Relaxed structures: In2CdTe2

In In2CdTe2, every In atom was replaced by Li, Au or Tl. Each began in the structure of In2CdTe2, and the atoms and the lattice relaxed within its symmetry.

In2CdTe2 (P21/m), relaxed in r2SCAN (VASP):
{"group": "P2_1/m", "cell": {"a": 6.717, "b": 4.301, "c": 10.976, "beta": 98.44}, "sites": [["Cd", "2e", 0.1536, 0.75, 0.0127], ["In", "2e", 0.2241, 0.25, 0.2012], ["In", "2e", 0.2318, 0.25, 0.6041], ["Te", "2e", 0.2244, 0.75, 0.3956], ["Te", "2e", 0.3354, 0.75, 0.7921]]}

In2CdTe2 (P21/m), relaxed in PBEsol (VASP):
{"group": "P2_1/m", "cell": {"a": 6.474, "b": 4.257, "c": 10.963, "beta": 98.3}, "sites": [["Cd", "2e", 0.16, 0.75, 0.0181], ["In", "2e", 0.2082, 0.25, 0.2044], ["In", "2e", 0.2455, 0.25, 0.6055], ["Te", "2e", 0.2292, 0.75, 0.4001], ["Te", "2e", 0.3341, 0.75, 0.794]]}

Li2CdTe2 (P21/m), relaxed in PBEsol (VASP):
{"group": "P2_1/m", "cell": {"a": 4.427, "b": 4.425, "c": 13.329, "beta": 94.83}, "sites": [["Cd", "2e", 0.233, 0.25, 0.0015], ["Li", "2e", 0.1803, 0.75, 0.3475], ["Li", "2e", 0.2557, 0.25, 0.4997], ["Te", "2e", 0.2778, 0.75, 0.626], ["Te", "2e", 0.3091, 0.75, 0.1369]]}

Au2CdTe2 (P21/m), unstable to distortion according to a learned potential, relaxed in PBEsol (VASP):
{"group": "P2_1/m", "cell": {"a": 5.754, "b": 4.068, "c": 10.523, "beta": 105.51}, "sites": [["Au", "2e", 0.1045, 0.25, 0.2063], ["Au", "2e", 0.2973, 0.25, 0.6032], ["Cd", "2e", 0.2162, 0.75, 0.0464], ["Te", "2e", 0.2035, 0.75, 0.4048], ["Te", "2e", 0.3977, 0.75, 0.8005]]}

Tl2CdTe2 (P21/m), relaxed in PBEsol (VASP):
{"group": "P2_1/m", "cell": {"a": 6.996, "b": 4.555, "c": 10.942, "beta": 101.2}, "sites": [["Cd", "2e", 0.314, 0.25, 0.9844], ["Te", "2e", 0.2062, 0.75, 0.3774], ["Te", "2e", 0.3095, 0.75, 0.8326], ["Tl", "2e", 0.1498, 0.25, 0.199], ["Tl", "2e", 0.2948, 0.25, 0.5929]]}

Au2CdTe2 (P21/m), held on the lattice of In2CdTe2, relaxed in r2SCAN (VASP):
{"group": "P2_1/m", "cell": {"a": 6.717, "b": 4.301, "c": 10.977, "beta": 98.45}, "sites": [["Au", "2e", 0.2581, 0.25, 0.5897], ["Au", "2e", 0.2873, 0.25, 0.1097], ["Cd", "2e", 0.1294, 0.75, 0.9596], ["Te", "2e", 0.2176, 0.75, 0.4309], ["Te", "2e", 0.342, 0.75, 0.7507]]}

Au2CdTe2 (P21/m), held on the lattice of In2CdTe2, relaxed in PBEsol (VASP):
{"group": "P2_1/m", "cell": {"a": 6.47, "b": 4.258, "c": 10.963, "beta": 98.25}, "sites": [["Au", "2e", 0.2505, 0.25, 0.5857], ["Au", "2e", 0.2782, 0.25, 0.1235], ["Cd", "2e", 0.1447, 0.75, 0.967], ["Te", "2e", 0.2181, 0.75, 0.4251], ["Te", "2e", 0.3396, 0.75, 0.7464]]}
